Relaxed structures: SiBi4Te7

In SiBi4Te7, one Bi atom in 16 (site 1 of 2) was replaced by Sn, Sb or Pb. All runs used one cell of 48 atoms, in which the atoms and the lattice relaxed.

SiBi4Te7 (P-3m1), relaxed in rVV10 (our DFT code):
{"group": "P-3m1", "cell": {"a": 4.433, "c": 24.233}, "sites": [["Bi", "2d", "1/3", "2/3", 0.5862], ["Bi", "2d", "1/3", "2/3", 0.846], ["Si", "1a", 0, 0, 0], ["Te", "1b", 0, 0, 0.5], ["Te", "2c", 0, 0, 0.227], ["Te", "2d", "1/3", "2/3", 0.0661], ["Te", "2d", "1/3", "2/3", 0.3407]]}

SiBi4Te7 (P-3m1), relaxed in LDA (CP2K):
{"group": "P-3m1", "cell": {"a": 4.309, "c": 23.465}, "sites": [["Bi", "2d", "1/3", "2/3", 0.5864], ["Bi", "2d", "1/3", "2/3", 0.8464], ["Si", "1a", 0, 0, 0], ["Te", "1b", 0, 0, 0.5], ["Te", "2c", 0, 0, 0.2283], ["Te", "2d", "1/3", "2/3", 0.0656], ["Te", "2d", "1/3", "2/3", 0.3389]]}

Sn substituting for Bi (site 1 of 2) in SiBi4Te7 (P-3m1), 1 in 16, relaxed in r2SCAN+rVV10 (our DFT code):
{"group": "P3m1", "cell": {"a": 8.645, "c": 24.367}, "sites": [["Bi", "1a", 0, 0, 0.4154], ["Bi", "1c", "2/3", "1/3", 0.5849], ["Bi", "1c", "2/3", "1/3", 0.8524], ["Bi", "3d", 0.1663, 0.3327, 0.8492], ["Bi", "3d", 0.1666, 0.3333, 0.584], ["Bi", "3d", 0.5001, 0.0002, 0.1518], ["Bi", "3d", 0.5003, 0.0006, 0.4138], ["Si", "1b", "1/3", "2/3", 0.0074], ["Si", "3d", 0.3372, 0.1686, 0.9997], ["Sn", "1a", 0, 0, 0.1508], ["Te", "1a", 0, 0, 0.6557], ["Te", "1a", 0, 0, 0.9357], ["Te", "1b", "1/3", "2/3", 0.2233], ["Te", "1b", "1/3", "2/3", 0.4987], ["Te", "1b", "1/3", "2/3", 0.7772], ["Te", "1c", "2/3", "1/3", 0.0648], ["Te", "1c", "2/3", "1/3", 0.3413], ["Te", "3d", 0.0005, 0.5002, 0.6562], ["Te", "3d", 0.1663, 0.3325, 0.3428], ["Te", "3d", 0.168, 0.3361, 0.0646], ["Te", "3d", 0.3251, 0.1625, 0.2216], ["Te", "3d", 0.334, 0.167, 0.4994], ["Te", "3d", 0.3342, 0.1671, 0.7781], ["Te", "3d", 0.5007, 0.0014, 0.9362]]}

Sn substituting for Bi (site 1 of 2) in SiBi4Te7 (P-3m1), 1 in 16, relaxed in rVV10 (our DFT code):
{"group": "P3m1", "cell": {"a": 8.848, "c": 24.235}, "sites": [["Bi", "1a", 0, 0, 0.4146], ["Bi", "1c", "2/3", "1/3", 0.5873], ["Bi", "1c", "2/3", "1/3", 0.8488], ["Bi", "3d", 0.166, 0.3319, 0.8451], ["Bi", "3d", 0.1665, 0.3331, 0.5858], ["Bi", "3d", 0.5002, 0.0005, 0.1552], ["Bi", "3d", 0.5002, 0.0005, 0.4126], ["Si", "1b", "1/3", "2/3", 0.0096], ["Si", "3d", 0.3393, 0.1696, 0.9985], ["Sn", "1a", 0, 0, 0.1556], ["Te", "1a", 0, 0, 0.659], ["Te", "1a", 0, 0, 0.9334], ["Te", "1b", "1/3", "2/3", 0.2279], ["Te", "1b", "1/3", "2/3", 0.4993], ["Te", "1b", "1/3", "2/3", 0.7722], ["Te", "1c", "2/3", "1/3", 0.0664], ["Te", "1c", "2/3", "1/3", 0.3389], ["Te", "3d", 0.0008, 0.5004, 0.6597], ["Te", "3d", 0.166, 0.3321, 0.3403], ["Te", "3d", 0.1691, 0.3381, 0.0658], ["Te", "3d", 0.3287, 0.1643, 0.2268], ["Te", "3d", 0.3337, 0.1668, 0.7726], ["Te", "3d", 0.3344, 0.1672, 0.4998], ["Te", "3d", 0.5019, 0.0038, 0.9334]]}

Sn substituting for Bi (site 1 of 2) in SiBi4Te7 (P-3m1), 1 in 16, relaxed in LDA (CP2K):
{"group": "P3m1", "cell": {"a": 8.583, "c": 23.487}, "sites": [["Bi", "1a", 0, 0, 0.4142], ["Bi", "1c", "2/3", "1/3", 0.5873], ["Bi", "1c", "2/3", "1/3", 0.8478], ["Bi", "3d", 0.1667, 0.3334, 0.5861], ["Bi", "3d", 0.167, 0.334, 0.8462], ["Bi", "3d", 0.5003, 0.0007, 0.1548], ["Bi", "3d", 0.5005, 0.0009, 0.4124], ["Si", "1b", "1/3", "2/3", 0.0039], ["Si", "3d", 0.3328, 0.1664, 0.0004], ["Sn", "1a", 0, 0, 0.1539], ["Te", "1a", 0, 0, 0.6611], ["Te", "1a", 0, 0, 0.9341], ["Te", "1b", "1/3", "2/3", 0.2292], ["Te", "1b", "1/3", "2/3", 0.4993], ["Te", "1b", "1/3", "2/3", 0.7707], ["Te", "1c", "2/3", "1/3", 0.0657], ["Te", "1c", "2/3", "1/3", 0.3368], ["Te", "3d", 0.0005, 0.5003, 0.6617], ["Te", "3d", 0.1662, 0.3323, 0.3382], ["Te", "3d", 0.1665, 0.3329, 0.0655], ["Te", "3d", 0.3262, 0.1631, 0.2274], ["Te", "3d", 0.3341, 0.1671, 0.7714], ["Te", "3d", 0.3341, 0.1671, 0.4999], ["Te", "3d", 0.5001, 0.0001, 0.9345]]}

Sb substituting for Bi (site 1 of 2) in SiBi4Te7 (P-3m1), 1 in 16, relaxed in r2SCAN+rVV10 (our DFT code):
{"group": "P3m1", "cell": {"a": 8.66, "c": 24.441}, "sites": [["Bi", "1a", 0, 0, 0.4154], ["Bi", "1c", "2/3", "1/3", 0.5841], ["Bi", "1c", "2/3", "1/3", 0.8527], ["Bi", "3d", 0, 0.5, 0.4152], ["Bi", "3d", 0.0033, 0.5017, 0.149], ["Bi", "3d", 0.1656, 0.3312, 0.8491], ["Bi", "3d", 0.1665, 0.3331, 0.5842], ["Sb", "1a", 0, 0, 0.1543], ["Si", "1b", "1/3", "2/3", 0.0083], ["Si", "3d", 0.3407, 0.1704, 0.9981], ["Te", "1a", 0, 0, 0.6557], ["Te", "1a", 0, 0, 0.9361], ["Te", "1b", "1/3", "2/3", 0.2216], ["Te", "1b", "1/3", "2/3", 0.4995], ["Te", "1b", "1/3", "2/3", 0.7784], ["Te", "1c", "2/3", "1/3", 0.0641], ["Te", "1c", "2/3", "1/3", 0.3431], ["Te", "3d", 0.1668, 0.3335, 0.3439], ["Te", "3d", 0.1676, 0.3352, 0.0652], ["Te", "3d", 0.3258, 0.1629, 0.2208], ["Te", "3d", 0.3334, 0.1667, 0.4997], ["Te", "3d", 0.3343, 0.1672, 0.7785], ["Te", "3d", 0.5, 0, 0.6556], ["Te", "3d", 0.5013, 0.0026, 0.9363]]}

Sb substituting for Bi (site 1 of 2) in SiBi4Te7 (P-3m1), 1 in 16, relaxed in rVV10 (our DFT code):
{"group": "P3m1", "cell": {"a": 8.864, "c": 24.237}, "sites": [["Bi", "1a", 0, 0, 0.4138], ["Bi", "1c", "2/3", "1/3", 0.586], ["Bi", "1c", "2/3", "1/3", 0.8488], ["Bi", "3d", 0, 0.5, 0.4134], ["Bi", "3d", 0.0034, 0.5017, 0.1529], ["Bi", "3d", 0.1653, 0.3305, 0.8449], ["Bi", "3d", 0.1665, 0.333, 0.5859], ["Sb", "1a", 0, 0, 0.1591], ["Si", "1b", "1/3", "2/3", 0.0103], ["Si", "3d", 0.3436, 0.1718, 0.9972], ["Te", "1a", 0, 0, 0.6589], ["Te", "1a", 0, 0, 0.9339], ["Te", "1b", "1/3", "2/3", 0.2272], ["Te", "1b", "1/3", "2/3", 0.4994], ["Te", "1b", "1/3", "2/3", 0.773], ["Te", "1c", "2/3", "1/3", 0.0661], ["Te", "1c", "2/3", "1/3", 0.3395], ["Te", "3d", 0.0002, 0.5001, 0.659], ["Te", "3d", 0.1667, 0.3334, 0.3407], ["Te", "3d", 0.1684, 0.3369, 0.0674], ["Te", "3d", 0.3273, 0.1637, 0.2265], ["Te", "3d", 0.3336, 0.1668, 0.4998], ["Te", "3d", 0.334, 0.167, 0.7728], ["Te", "3d", 0.5022, 0.0045, 0.9339]]}

Sb substituting for Bi (site 1 of 2) in SiBi4Te7 (P-3m1), 1 in 16, relaxed in LDA (CP2K):
{"group": "P3m1", "cell": {"a": 8.608, "c": 23.453}, "sites": [["Bi", "1a", 0, 0, 0.4135], ["Bi", "1c", "2/3", "1/3", 0.5863], ["Bi", "1c", "2/3", "1/3", 0.8474], ["Bi", "3d", 0.0011, 0.5006, 0.1532], ["Bi", "3d", 0.1666, 0.3333, 0.5862], ["Bi", "3d", 0.1667, 0.3334, 0.8465], ["Bi", "3d", 0.5002, 0.0003, 0.4131], ["Sb", "1a", 0, 0, 0.1541], ["Si", "1b", "1/3", "2/3", 0.0024], ["Si", "3d", 0.3337, 0.1668, 0.0002], ["Te", "1a", 0, 0, 0.6611], ["Te", "1a", 0, 0, 0.9348], ["Te", "1b", "1/3", "2/3", 0.2284], ["Te", "1b", "1/3", "2/3", 0.4994], ["Te", "1b", "1/3", "2/3", 0.7717], ["Te", "1c", "2/3", "1/3", 0.0657], ["Te", "1c", "2/3", "1/3", 0.3374], ["Te", "3d", 0.0001, 0.5001, 0.6611], ["Te", "3d", 0.0006, 0.5003, 0.9351], ["Te", "3d", 0.1656, 0.3311, 0.0664], ["Te", "3d", 0.1667, 0.3333, 0.3386], ["Te", "3d", 0.3266, 0.1633, 0.2271], ["Te", "3d", 0.3336, 0.1668, 0.4997], ["Te", "3d", 0.3339, 0.167, 0.772]]}

Pb substituting for Bi (site 1 of 2) in SiBi4Te7 (P-3m1), 1 in 16, relaxed in r2SCAN+rVV10 (our DFT code):
{"group": "P3m1", "cell": {"a": 8.647, "c": 24.381}, "sites": [["Bi", "1a", 0, 0, 0.4151], ["Bi", "1c", "2/3", "1/3", 0.5849], ["Bi", "1c", "2/3", "1/3", 0.8512], ["Bi", "3d", 0.1664, 0.3328, 0.8485], ["Bi", "3d", 0.1667, 0.3333, 0.5844], ["Bi", "3d", 0.5002, 0.0004, 0.4144], ["Bi", "3d", 0.5014, 0.0028, 0.1532], ["Pb", "1a", 0, 0, 0.1519], ["Si", "1b", "1/3", "2/3", 0.006], ["Si", "3d", 0.3364, 0.1682, 0.999], ["Te", "1a", 0, 0, 0.6561], ["Te", "1a", 0, 0, 0.9351], ["Te", "1b", "1/3", "2/3", 0.2237], ["Te", "1b", "1/3", "2/3", 0.4995], ["Te", "1b", "1/3", "2/3", 0.7766], ["Te", "1c", "2/3", "1/3", 0.0644], ["Te", "1c", "2/3", "1/3", 0.3428], ["Te", "3d", 0.1664, 0.3327, 0.3428], ["Te", "3d", 0.1699, 0.3399, 0.0631], ["Te", "3d", 0.3333, 0.1666, 0.777], ["Te", "3d", 0.3334, 0.1667, 0.4995], ["Te", "3d", 0.3364, 0.1682, 0.2244], ["Te", "3d", 0.5, 0, 0.6565], ["Te", "3d", 0.5014, 0.0028, 0.9347]]}

Pb substituting for Bi (site 1 of 2) in SiBi4Te7 (P-3m1), 1 in 16, relaxed in rVV10 (our DFT code):
{"group": "P3m1", "cell": {"a": 8.854, "c": 24.252}, "sites": [["Bi", "1a", 0, 0, 0.4142], ["Bi", "1c", "2/3", "1/3", 0.5869], ["Bi", "1c", "2/3", "1/3", 0.8481], ["Bi", "3d", 0.1659, 0.3319, 0.8447], ["Bi", "3d", 0.1666, 0.3333, 0.5862], ["Bi", "3d", 0.5001, 0.0002, 0.4133], ["Bi", "3d", 0.5011, 0.0022, 0.1561], ["Pb", "1a", 0, 0, 0.155], ["Si", "1b", "1/3", "2/3", 0.0085], ["Si", "3d", 0.3389, 0.1695, 0.9982], ["Te", "1a", 0, 0, 0.6593], ["Te", "1a", 0, 0, 0.933], ["Te", "1b", "1/3", "2/3", 0.2282], ["Te", "1b", "1/3", "2/3", 0.5], ["Te", "1b", "1/3", "2/3", 0.7719], ["Te", "1c", "2/3", "1/3", 0.0661], ["Te", "1c", "2/3", "1/3", 0.3405], ["Te", "3d", 0, 0.5, 0.6598], ["Te", "3d", 0.1663, 0.3325, 0.3403], ["Te", "3d", 0.1705, 0.341, 0.0648], ["Te", "3d", 0.3332, 0.1666, 0.772], ["Te", "3d", 0.3335, 0.1668, 0.5], ["Te", "3d", 0.3363, 0.1682, 0.2285], ["Te", "3d", 0.5024, 0.0048, 0.9323]]}

Pb substituting for Bi (site 1 of 2) in SiBi4Te7 (P-3m1), 1 in 16, relaxed in LDA (CP2K):
{"group": "P3m1", "cell": {"a": 8.586, "c": 23.515}, "sites": [["Bi", "1a", 0, 0, 0.4139], ["Bi", "1c", "2/3", "1/3", 0.5871], ["Bi", "1c", "2/3", "1/3", 0.8472], ["Bi", "3d", 0.1667, 0.3335, 0.5864], ["Bi", "3d", 0.1669, 0.3339, 0.8459], ["Bi", "3d", 0.5003, 0.0007, 0.4129], ["Bi", "3d", 0.501, 0.0021, 0.1554], ["Pb", "1a", 0, 0, 0.1544], ["Si", "1b", "1/3", "2/3", 0.0029], ["Si", "3d", 0.3325, 0.1663, 0], ["Te", "1a", 0, 0, 0.6613], ["Te", "1a", 0, 0, 0.9339], ["Te", "1b", "1/3", "2/3", 0.2292], ["Te", "1b", "1/3", "2/3", 0.4999], ["Te", "1b", "1/3", "2/3", 0.7706], ["Te", "1c", "2/3", "1/3", 0.0655], ["Te", "1c", "2/3", "1/3", 0.3383], ["Te", "3d", 0.0001, 0.5, 0.6617], ["Te", "3d", 0.1663, 0.3326, 0.3383], ["Te", "3d", 0.168, 0.3359, 0.0644], ["Te", "3d", 0.333, 0.1665, 0.2289], ["Te", "3d", 0.3335, 0.1667, 0.5], ["Te", "3d", 0.3337, 0.1669, 0.771], ["Te", "3d", 0.5005, 0.001, 0.9336]]}
